Ga4Bi3SbS8 (R-3m)

Ga4Bi3SbS8 was modelled from GaBiTe2 (R-3m) by replacing Te by S, then replacing 25% of the Bi by Sb in an ordered pattern.

Structure relaxed by r2SCAN in the program VASP. Relaxed separately: PBEsol (GPAW) and the machine-learned potential PET-OMat-S.

Computing times, on virtual CPUs of a shared Intel Xeon server
Method | k-points | One run
r2SCAN (VASP) | 4×4×4 | not given
r2SCAN (GPAW) | 4×4×4 | 7.1 min on 8 CPUs
PBEsol (GPAW) | 4×4×4 | 5.6 min on 2 CPUs
MS1 (VASP) | 4×4×4 | not given
PBE0 (VASP) | 2×2×2 | not given
HSE06 (VASP) | 2×2×2 | not given
PET-OMat-S | n/a | under 1 s on 1 CPU
One run is the wall time to compute the 16-atom cell from scratch, at fixed geometry with those k-points, plus any analysis of its bands, orbitals and charges, which differs between methods.

The formation energy's elemental references include the S8 molecule.

Trigonal, R-3m (No. 166, hexagonal axes), with a = 8.084 Å, c = 19.750 Å
Ga 9d (0, 1/2, 1/2), 3b (0, 0, 1/2)
S 6c (0, 0, 0.2505), 18h (0.1639, 0.3279, 0.0816)
Sb 3a (0, 0, 0)
Bi 9e (0, 1/2, 0)

Ga has 6 S at 2.86 to 2.91 Å; Bi has 6 S at 2.85 Å; Sb has 6 S at 2.80 Å.

Formation energy (eV/atom): r2SCAN gives −0.292, PBEsol gives −0.346, PET-OMat-S gives −0.296
Volume per atom (Å³): r2SCAN gives 23.29, PBEsol gives 22.11, PET-OMat-S gives 24.02
Bulk modulus (GPa): PET-OMat-S gives 51

It has no band gap in r2SCAN.

At 0 K, PET-OMat-S finds it unstable, with imaginary vibration at the zone centre (down to 66i cm⁻¹).